Relaxed structures: CoZn4O5

In CoZn4O5, every Zn atom was replaced by Mg or Cu. Each began in the structure of CoZn4O5, and the atoms and the lattice relaxed within its symmetry.

CoZn4O5 (P3m1), relaxed in PBEsol (Quantum ESPRESSO):
{"group": "P3m1", "cell": {"a": 3.211, "c": 25.667}, "sites": [["Co", "1b", "1/3", "2/3", 0.8058], ["Co", "1b", "1/3", "2/3", 0.9984], ["O", "1a", 0, 0, 0.0124], ["O", "1a", 0, 0, 0.2192], ["O", "1a", 0, 0, 0.424], ["O", "1a", 0, 0, 0.6289], ["O", "1a", 0, 0, 0.8183], ["O", "1b", "1/3", "2/3", 0.1168], ["O", "1b", "1/3", "2/3", 0.3216], ["O", "1b", "1/3", "2/3", 0.5263], ["O", "1b", "1/3", "2/3", 0.7308], ["O", "1b", "1/3", "2/3", 0.9203], ["Zn", "1a", 0, 0, 0.0923], ["Zn", "1a", 0, 0, 0.2968], ["Zn", "1a", 0, 0, 0.5009], ["Zn", "1a", 0, 0, 0.7054], ["Zn", "1a", 0, 0, 0.8979], ["Zn", "1b", "1/3", "2/3", 0.1948], ["Zn", "1b", "1/3", "2/3", 0.3988], ["Zn", "1b", "1/3", "2/3", 0.603]]}
